CaTiAu2Ge (I-4m2)

CaTiAu2Ge was modelled from CaTiIr2Ge (I-4m2) by replacing Ir by Au.

How was it computed?
Our DFT code relaxed the cell in r2SCAN, with our DFT code's soft PAW datasets, plane waves to 500 eV, Gaussian smearing of 0.1 eV. A copy was also relaxed with the hybrid HSE06 (our DFT code).

Computing times, on virtual CPUs of a shared AMD EPYC server
Method | k-points | One run
r2SCAN (our DFT code) | 9×9×9 | 40 s on 1 CPU
revTPSS (VASP) | 9×9×9 | not given
HSE06 (our DFT code) | 7×7×7 | 99 s on 4 CPUs
HISS (our DFT code) | 7×7×7 | 55 s on 4 CPUs
One run is the wall time to compute the 5-atom cell from scratch, at fixed geometry with those k-points, plus any analysis of its bands, orbitals and charges, which differs between methods.

The cell's proportions changed by 24% as it relaxed. A machine-learned potential finds that this structure, once disturbed, distorts and gains at least 17 meV per atom. The plasma energy is the unscreened one, from the bands' slopes on the Fermi surface, which was sampled on a fine grid of its own, and not on the k-mesh. It is not the plasmon's energy, which is shifted by transitions between bands. Among metals that have been measured, Drude fits to optical data mostly come within 10% of such values for simple and noble metals. They are up to about 40% lower for transition metals and their compounds, and lower still for strongly correlated ones. The mean over directions is a root mean square. Spin-orbit coupling can matter with Au: in tests on metals with 5d elements, it lowered the plasma energy by 5% typically and 17% at most. The product ρλ of resistivity and mean free path follows from the Fermi surface alone, which was sampled on a fine grid of its own, and not on the k-mesh. It assumes one mean free path λ for all electrons, and gives neither ρ nor λ by itself. The smaller it is, the less resistivity a thin film's or wire's surfaces add. As a guide to real films it is rough: among metals that have been measured, fits to resistivity against thickness match it for some, and are larger for most, at times tenfold. The mean over directions is a harmonic one. Spin-orbit coupling can matter with Au: in tests on W and Pt, it raised ρλ by 10 to 25%. HSE06 tends to make a metal's bands too wide and its moments too large, so a GGA is often nearer to measurement.

Where are the atoms?
data_CaTiAu2Ge
_symmetry_space_group_name_H-M 'I-4m2'
_symmetry_Int_Tables_number 119
_cell_length_a 3.84
_cell_length_b 3.84
_cell_length_c 13.656
_cell_angle_alpha 90
_cell_angle_beta 90
_cell_angle_gamma 90
loop_
_atom_site_label
_atom_site_fract_x
_atom_site_fract_y
_atom_site_fract_z
Ca1 0 0 0
Ti1 0 0.5 0.25
Ge1 0.5 0 0.25
Au1 0 0 0.3983

What is known of its stability?
At 0 K, PBEsol in our DFT code finds no imaginary vibration at the zone centre, though the machine-learned potential PET-OMat-S finds it unstable, with imaginary vibration in a supercell of 20 atoms (down to 31i cm⁻¹).

What does the calculation predict?
Property | Method and value
Formation energy (eV/atom) | r2SCAN gives −0.536, HSE06 gives −0.469
Volume per atom (Å³) | r2SCAN gives 20.14, HSE06 gives 20.22
Drude plasma energy (mean over directions), in eV | r2SCAN gives 3.18
Resistivity times mean free path, ρλ (mean over directions), in 10⁻¹⁶ Ω m² | r2SCAN gives 20.5

It has no band gap in r2SCAN. It has none in HSE06 or HISS either.